Computed properties of NaAg2BN2 (I4/mmm)

NaAg2BN2 was modelled from LiAg2BN2 (I4/mmm; itself made from KNa2BN2 by substitution) by replacing Li by Na.

How was it computed?
Structure relaxed by PBEsol in the program VASP. Relaxed separately: the machine-learned potential PET-OMat-S.

Computing times, on virtual CPUs of a shared server
Method | k-points | One run
PBEsol (VASP) | 9×9×9 | 78 s on 1 CPU
PET-OMat-S | n/a | under 1 s on 1 CPU
One run is the wall time to compute the 6-atom cell from scratch, at fixed geometry with those k-points, plus any analysis of its bands, orbitals and charges, which differs between methods.

A machine-learned potential finds that this structure, once disturbed, distorts and gains at least 179 meV per atom. The density of states is a broadened average over interpolated bands, and can be 20% or more from the value at the Fermi level itself.

What does the calculation predict?
Method | Formation energy (eV/atom) | Volume per atom (Å³) | Density of states at E_F (states/eV per atom)
PBEsol | 0.130 | 13.99 | 0.18
PET-OMat-S | 0.095 | 14.69 | n/a

It has no band gap in PBEsol, and the states at the Fermi level are mainly N p and Ag d.

What is known of its stability?
At 0 K, PET-OMat-S finds it unstable, with imaginary vibration at the zone centre (down to 60i cm⁻¹). In PBEsol it is unstable against its elements.

Where are the atoms?
Tetragonal, I4/mmm (No. 139), with a = 3.996 Å, c = 10.519 Å
Na 2b (0, 0, 1/2)
B 2a (0, 0, 0)
N 4e (0, 0, 0.1278)
Ag 4d (0, 1/2, 1/4)